Ba4Mg4Ag4Al3Ga (R3m)

This crystal was built from BaMgAgGa (R3m) by replacing 75% of the Ga by Al in an ordered pattern.

Structure relaxed by r2SCAN in the program VASP. Relaxed separately: PBEsol (VASP) and the machine-learned potential PET-OMAD-S.

Computing times, on virtual CPUs of a shared Intel Xeon server
Method | k-points | One run
r2SCAN (VASP) | 4×4×4 | not given
r2SCAN (GPAW) | 4×4×4 | 7.4 min on 8 CPUs
PBEsol (VASP) | 4×4×4 | not given
PET-OMAD-S | n/a | under 1 s on 1 CPU
One run is the wall time to compute the 16-atom cell from scratch, at fixed geometry with those k-points, plus any analysis of its bands, orbitals and charges, which differs between methods.

The density of states is a broadened average over interpolated bands, and can be 20% or more from the value at the Fermi level itself. The k-mesh alone can make changes of about 3% in the density of states, so its trend here is hardly resolved.

data_Ba4Mg4Ag4Al3Ga
_symmetry_space_group_name_H-M 'R3m'
_symmetry_Int_Tables_number 160
_cell_length_a 9.51
_cell_length_b 9.51
_cell_length_c 17.909
_cell_angle_alpha 90
_cell_angle_beta 90
_cell_angle_gamma 120
loop_
_atom_site_label
_atom_site_fract_x
_atom_site_fract_y
_atom_site_fract_z
Mg1 0 0 0.9955
Mg2 0.1693 0.3387 0.3294
Al1 0.1676 0.3352 0.0282
Ga1 0 0 0.7015
Ag1 0.5023 0.0045 0.314
Ag2 0 0 0.3186
Ba1 0.3355 0.1678 0.1654
Ba2 0 0 0.5041

Property | Method and value
Formation energy (eV/atom) | r2SCAN gives −0.214, PBEsol gives −0.185, PET-OMAD-S gives −0.171
Volume per atom (Å³) | r2SCAN gives 29.22, PBEsol gives 28.14, PET-OMAD-S gives 28.35
Bulk modulus (GPa) | PET-OMAD-S gives 33
Density of states within 0.4 eV of E_F (states/eV per atom) | r2SCAN gives 0.59, PBEsol gives 0.66

It has no band gap in r2SCAN.

At 0 K, PET-OMAD-S finds no imaginary vibration at the zone centre.